Relaxed structures: Sr4SSe3

In Sr4SSe3, one Se atom in 12 (site 3 of 3) was replaced by Cl, Sb or Te. All runs used one cell of 32 atoms, in which the atoms and the lattice relaxed.

Sr4SSe3 (P2/c), relaxed in r2SCAN (our DFT code):
{"group": "P2/c", "cell": {"a": 7.615, "b": 8.794, "c": 7.613, "beta": 109.48}, "sites": [["S", "2f", 0.5, 0.3761, 0.25], ["Se", "2e", 0, 0.1258, 0.25], ["Se", "2e", 0, 0.3757, 0.75], ["Se", "2f", 0.5, 0.1258, 0.75], ["Sr", "4g", 0.2517, 0.1287, 0.004], ["Sr", "4g", 0.2567, 0.3786, 0.4987]]}

Sr4SSe3 (P2/c), relaxed in PBEsol (our DFT code):
{"group": "P2/c", "cell": {"a": 7.521, "b": 8.685, "c": 7.518, "beta": 109.48}, "sites": [["S", "2f", 0.5, 0.3761, 0.25], ["Se", "2e", 0, 0.1257, 0.25], ["Se", "2e", 0, 0.3757, 0.75], ["Se", "2f", 0.5, 0.1257, 0.75], ["Sr", "4g", 0.2518, 0.1288, 0.0041], ["Sr", "4g", 0.2569, 0.3787, 0.4987]]}

Sr4SSe3 (P2/c), relaxed in GAM (VASP):
{"group": "P2/c", "cell": {"a": 7.729, "b": 8.925, "c": 7.726, "beta": 109.49}, "sites": [["S", "2f", 0.5, 0.3767, 0.25], ["Se", "2e", 0, 0.1261, 0.25], ["Se", "2e", 0, 0.376, 0.75], ["Se", "2f", 0.5, 0.1261, 0.75], ["Sr", "4g", 0.2518, 0.1296, 0.0053], ["Sr", "4g", 0.2581, 0.3794, 0.4983]]}

Cl substituting for Se (site 3 of 3) in Sr4SSe3 (P2/c), 1 in 12, relaxed in r2SCAN (our DFT code):
32
Lattice="5.0541 0 7.1517 0 8.7695 0 -10.1185 0 7.1588" pbc="T T T"
Se -0.6 1.085 1.788
Se -0.594 5.488 1.781
Sr -3.168 1.131 3.548
Sr 0.677 3.32 3.575
Sr -3.216 5.445 3.582
Sr 0.58 7.638 3.649
Se 1.912 1.088 5.337
S 1.91 5.487 5.336
Se -5.71 1.088 5.396
Se -1.899 3.294 5.366
S -5.708 5.487 5.397
Se -1.899 7.665 5.366
Sr -8.185 5.413 7.116
Sr -4.378 7.638 7.084
Sr 3.148 7.64 7.131
Sr -0.63 1.131 7.185
Sr -8.241 1.173 7.154
Sr -4.475 3.32 7.158
Sr 3.093 3.32 7.172
Sr -0.582 5.445 7.151
Se -3.198 1.085 8.945
S -6.958 3.302 8.946
S 0.628 3.297 8.942
Cl -6.958 7.665 8.946
Se 0.628 7.666 8.942
Se -3.205 5.488 8.952
Sr -5.676 1.173 10.737
Sr -1.837 3.32 10.713
Sr -5.732 5.413 10.776
Sr -1.892 7.64 10.754
Se -4.431 3.297 12.522
Se -4.431 7.67 12.522

Cl substituting for Se (site 3 of 3) in Sr4SSe3 (P2/c), 1 in 12, relaxed in PBEsol (our DFT code):
32
Lattice="4.99 0 7.0604 0 8.6581 0 -9.9901 0 7.0673" pbc="T T T"
Se -0.594 1.071 1.766
Se -0.588 5.418 1.758
Sr -3.129 1.117 3.502
Sr 0.669 3.278 3.53
Sr -3.176 5.375 3.537
Sr 0.578 7.54 3.599
Se -5.637 1.074 5.325
Se 1.887 1.074 5.27
Se -1.875 3.252 5.298
S -5.635 5.417 5.327
S 1.885 5.417 5.269
Se -1.875 7.569 5.298
Sr -8.077 5.347 7.028
Sr -4.328 7.54 6.996
Sr 3.107 7.542 7.039
Sr -0.621 1.117 7.094
Sr -8.134 1.156 7.067
Sr -4.419 3.278 7.066
Sr 3.053 3.278 7.08
Sr -0.574 5.375 7.059
Se -3.156 1.071 8.83
S -6.87 3.26 8.832
S 0.62 3.255 8.828
Se -3.162 5.418 8.838
Cl -6.87 7.568 8.832
Se 0.62 7.568 8.828
Sr -5.607 1.156 10.596
Sr -1.813 3.278 10.577
Sr -5.663 5.347 10.635
Sr -1.867 7.542 10.617
Se -4.375 3.255 12.362
Se -4.375 7.573 12.362

Cl substituting for Se (site 3 of 3) in Sr4SSe3 (P2/c), 1 in 12, relaxed in GAM (VASP):
32
Lattice="5.1292 0 7.2571 0 8.9016 0 -10.2709 0 7.2658" pbc="T T T"
Se -0.602 1.1 1.814
Se -0.604 5.568 1.807
Sr -3.212 1.155 3.589
Sr 0.7 3.377 3.625
Sr -3.279 5.516 3.638
Sr 0.582 7.743 3.714
Se 1.941 1.104 5.414
Se -1.928 3.343 5.446
S 1.94 5.566 5.411
Se -1.928 7.775 5.446
Se -5.797 1.104 5.478
S -5.796 5.566 5.481
Sr -8.299 5.489 7.219
Sr -4.439 7.743 7.178
Sr 3.196 7.747 7.226
Sr -8.366 1.209 7.265
Sr -0.644 1.155 7.303
Sr -4.556 3.377 7.267
Sr 3.126 3.375 7.28
Sr -0.578 5.516 7.254
Se -3.255 1.1 9.078
S 0.636 3.348 9.075
S -7.064 3.363 9.079
Se -3.253 5.568 9.085
Cl -7.064 7.778 9.079
Se 0.636 7.777 9.075
Sr -5.761 1.209 10.893
Sr -1.854 3.375 10.869
Sr -5.828 5.489 10.939
Sr -1.924 7.747 10.923
Se -4.499 3.355 12.708
Se -4.499 7.787 12.708

Sb substituting for Se (site 3 of 3) in Sr4SSe3 (P2/c), 1 in 12, spin-polarized, relaxed in r2SCAN (our DFT code):
32
Lattice="5.045 0 7.2168 0 8.8838 0 -10.1703 0 7.2737" pbc="T T T"
Se -0.614 1.11 1.824
Se -0.615 5.554 1.824
Sr -3.18 1.15 3.587
Sr 0.685 3.362 3.617
Sr -3.233 5.511 3.625
Sr 0.583 7.737 3.756
Se -5.72 1.14 5.393
Se -1.922 3.338 5.434
S -5.718 5.517 5.389
Se -1.922 7.765 5.434
Se 1.876 1.14 5.475
S 1.874 5.517 5.479
Sr -4.427 7.737 7.112
Sr -8.263 1.224 7.239
Sr -8.204 5.445 7.198
Sr -0.611 5.511 7.243
Sr 3.16 7.741 7.212
Sr -0.664 1.15 7.281
Sr -4.529 3.362 7.251
Sr 3.079 3.365 7.276
Se -3.23 1.11 9.044
S 0.6 3.341 9.042
Se -3.229 5.554 9.044
Se 0.6 7.765 9.042
S -7.007 3.341 9.071
Sb -7.007 7.772 9.071
Sr -1.878 3.365 10.809
Sr -5.751 1.224 10.902
Sr -5.81 5.445 10.943
Sr -1.959 7.741 10.873
Se -4.485 3.34 12.679
Se -4.485 7.765 12.679

Sb substituting for Se (site 3 of 3) in Sr4SSe3 (P2/c), 1 in 12, spin-polarized, relaxed in PBEsol (our DFT code):
32
Lattice="5.0088 0 7.1045 0 8.763 0 -10.0676 0 7.1397" pbc="T T T"
Se -0.635 1.104 1.785
Se -0.635 5.467 1.785
Sr -3.155 1.137 3.527
Sr 0.68 3.318 3.549
Sr -3.207 5.434 3.565
Sr 0.562 7.631 3.651
Se -5.661 1.112 5.328
Se -1.897 3.292 5.342
S -5.657 5.451 5.319
Se -1.897 7.66 5.342
Se 1.867 1.112 5.355
S 1.863 5.451 5.364
Sr -4.356 7.631 7.032
Sr -8.201 1.202 7.123
Sr -4.474 3.318 7.134
Sr 3.048 3.318 7.144
Sr -8.139 5.379 7.082
Sr -0.587 5.434 7.118
Sr 3.128 7.634 7.082
Sr -0.639 1.137 7.156
Se -3.159 1.104 8.898
S -6.931 3.297 8.911
S 0.607 3.294 8.894
Se -3.159 5.467 8.899
Sb -6.931 7.672 8.911
Se 0.607 7.66 8.894
Sr -1.833 3.318 10.644
Sr -5.661 1.202 10.7
Sr -5.722 5.379 10.741
Sr -1.913 7.634 10.706
Se -4.426 3.296 12.464
Se -4.426 7.662 12.464

Sb substituting for Se (site 3 of 3) in Sr4SSe3 (P2/c), 1 in 12, spin-polarized, relaxed in GAM (VASP):
32
Lattice="5.1419 0 7.32 0 9.0072 0 -10.34 0 7.3598" pbc="T T T"
Se -0.638 1.138 1.843
Se -0.647 5.62 1.845
Sr -3.235 1.176 3.623
Sr 0.707 3.416 3.66
Sr -3.308 5.577 3.677
Sr 0.583 7.834 3.79
Se -5.81 1.153 5.47
Se 1.912 1.153 5.54
Se -1.949 3.385 5.505
S -5.811 5.593 5.469
S 1.912 5.593 5.541
Se -1.949 7.868 5.505
Sr -4.482 7.834 7.22
Sr -8.408 1.246 7.341
Sr -8.338 5.519 7.291
Sr -0.591 5.577 7.333
Sr 3.223 7.843 7.297
Sr -0.664 1.176 7.387
Sr -4.606 3.416 7.35
Sr 3.122 3.419 7.371
Se -3.261 1.138 9.166
S -7.119 3.394 9.185
S 0.622 3.39 9.165
Se -3.252 5.62 9.165
Sb -7.119 7.881 9.185
Se 0.622 7.87 9.165
Sr -5.831 1.246 11.028
Sr -1.878 3.419 10.959
Sr -1.98 7.843 11.032
Sr -5.901 5.519 11.078
Se -4.548 3.389 12.845
Se -4.548 7.87 12.845

Sb substituting for Se (site 3 of 3) in Sr4SSe3 (P2/c), 1 in 12, spin-polarized, relaxed in HSE06 (our DFT code):
32
Lattice="5.0392 0 7.2132 0 8.8763 0 -10.1621 0 7.2725" pbc="T T T"
Se -0.611 1.108 1.824
Se -0.611 5.55 1.825
Sr -3.176 1.15 3.584
Sr 0.685 3.359 3.615
Sr -3.232 5.505 3.624
Sr 0.583 7.728 3.762
Se -5.716 1.14 5.389
Se -1.921 3.335 5.432
S -5.714 5.511 5.385
Se -1.921 7.758 5.432
Se 1.874 1.14 5.475
S 1.871 5.511 5.479
Sr -4.425 7.728 7.102
Sr -8.255 1.226 7.237
Sr -4.528 3.359 7.249
Sr -8.193 5.439 7.194
Sr -0.61 5.505 7.24
Sr 3.159 7.734 7.209
Sr -0.666 1.15 7.28
Sr 3.074 3.364 7.276
Se -3.231 1.108 9.04
S 0.599 3.339 9.039
Se -3.231 5.55 9.039
Se 0.599 7.758 9.039
S -7.002 3.339 9.068
Sb -7.002 7.766 9.068
Sr -1.877 3.364 10.802
Sr -5.749 1.226 10.9
Sr -5.811 5.439 10.943
Sr -1.962 7.734 10.868
Se -4.483 3.337 12.675
Se -4.483 7.759 12.675

Te substituting for Se (site 3 of 3) in Sr4SSe3 (P2/c), 1 in 12, relaxed in r2SCAN (our DFT code):
32
Lattice="5.0992 0 7.2106 0 8.8398 0 -10.2019 0 7.2128" pbc="T T T"
Se -0.649 1.119 1.803
Se -0.648 5.512 1.803
Sr -3.195 1.144 3.572
Sr 0.693 3.346 3.594
Sr -3.246 5.485 3.609
Sr 0.573 7.701 3.683
Se -5.735 1.119 5.399
Se 1.908 1.119 5.419
Se -1.914 3.322 5.409
S -5.733 5.505 5.393
S 1.906 5.505 5.424
Se -1.914 7.728 5.409
Sr -4.4 7.701 7.135
Sr -0.632 1.144 7.246
Sr -8.318 1.191 7.2
Sr -4.52 3.346 7.223
Sr 3.11 3.346 7.237
Sr -8.259 5.442 7.16
Sr -0.581 5.485 7.209
Sr 3.187 7.702 7.181
Se -3.178 1.119 9.015
S -7.014 3.326 9.015
S 0.636 3.324 9.014
Se -3.179 5.512 9.015
Te -7.014 7.733 9.015
Se 0.636 7.727 9.014
Sr -5.711 1.191 10.83
Sr -1.838 3.346 10.791
Sr -1.915 7.702 10.847
Sr -5.77 5.442 10.871
Se -4.465 3.322 12.62
Se -4.465 7.727 12.62

Te substituting for Se (site 3 of 3) in Sr4SSe3 (P2/c), 1 in 12, relaxed in PBEsol (our DFT code):
32
Lattice="5.0353 0 7.1199 0 8.7298 0 -10.0745 0 7.1225" pbc="T T T"
Se -0.639 1.103 1.78
Se -0.638 5.445 1.78
Sr -3.155 1.131 3.527
Sr 0.687 3.306 3.549
Sr -3.206 5.417 3.564
Sr 0.568 7.604 3.637
Se -5.665 1.104 5.333
Se 1.885 1.104 5.349
Se -1.89 3.28 5.341
S -5.662 5.437 5.327
Se -1.89 7.632 5.341
S 1.882 5.437 5.355
Sr -4.347 7.604 7.044
Sr -8.213 1.177 7.11
Sr -4.466 3.306 7.133
Sr 3.071 3.305 7.146
Sr -8.154 5.374 7.07
Sr -0.573 5.417 7.118
Sr 3.146 7.605 7.09
Sr -0.624 1.131 7.155
Se -3.14 1.103 8.901
S -6.927 3.284 8.902
S 0.628 3.283 8.901
Se -3.141 5.445 8.902
Te -6.927 7.638 8.902
Se 0.628 7.632 8.901
Sr -5.641 1.177 10.694
Sr -1.815 3.305 10.656
Sr -5.7 5.374 10.734
Sr -1.89 7.605 10.712
Se -4.409 3.281 12.462
Se -4.409 7.632 12.462

Te substituting for Se (site 3 of 3) in Sr4SSe3 (P2/c), 1 in 12, relaxed in GAM (VASP):
32
Lattice="5.1751 0 7.317 0 8.9739 0 -10.3555 0 7.3205" pbc="T T T"
Se -0.662 1.14 1.831
Se -0.66 5.592 1.831
Sr -3.243 1.17 3.615
Sr 0.714 3.404 3.647
Sr -3.307 5.558 3.663
Sr 0.581 7.807 3.749
Se -5.822 1.139 5.477
Se 1.937 1.139 5.501
Se -1.943 3.373 5.489
S -5.819 5.58 5.471
S 1.934 5.58 5.507
Se -1.943 7.84 5.489
Sr -4.466 7.807 7.23
Sr -8.448 1.221 7.319
Sr -4.599 3.404 7.331
Sr 3.144 3.404 7.348
Sr -8.37 5.521 7.266
Sr -0.578 5.558 7.315
Sr 3.237 7.81 7.278
Sr -0.643 1.17 7.363
Se -3.223 1.14 9.147
S -7.12 3.385 9.149
S 0.645 3.378 9.148
Se -3.226 5.592 9.147
Se 0.645 7.84 9.148
Te -7.12 7.853 9.149
Sr -1.854 3.404 10.947
Sr -5.793 1.221 10.98
Sr -5.871 5.521 11.033
Sr -1.947 7.81 11.017
Se -4.533 3.379 12.808
Se -4.533 7.843 12.808

Te substituting for Se (site 3 of 3) in Sr4SSe3 (P2/c), 1 in 12, relaxed in HSE06 (our DFT code):
32
Lattice="5.095 0 7.2044 0 8.8333 0 -10.1946 0 7.2075" pbc="T T T"
Se -0.649 1.118 1.802
Se -0.648 5.508 1.802
Sr -3.192 1.145 3.568
Sr 0.695 3.345 3.59
Sr -3.245 5.48 3.607
Sr 0.573 7.694 3.681
Se -5.731 1.118 5.395
Se 1.907 1.118 5.414
Se -1.912 3.32 5.404
S -5.729 5.5 5.389
S 1.904 5.5 5.42
Se -1.912 7.722 5.404
Sr -4.398 7.694 7.128
Sr -0.633 1.145 7.241
Sr -8.312 1.191 7.196
Sr -4.519 3.345 7.218
Sr 3.105 3.345 7.232
Sr -8.251 5.438 7.154
Sr -0.579 5.48 7.202
Sr 3.185 7.695 7.174
Se -3.176 1.118 9.007
S -7.01 3.324 9.008
S 0.635 3.322 9.007
Se -3.177 5.508 9.007
Te -7.01 7.727 9.008
Se 0.635 7.722 9.007
Sr -5.707 1.191 10.82
Sr -1.834 3.345 10.781
Sr -1.915 7.695 10.839
Sr -5.769 5.438 10.862
Se -4.462 3.32 12.61
Se -4.462 7.721 12.61
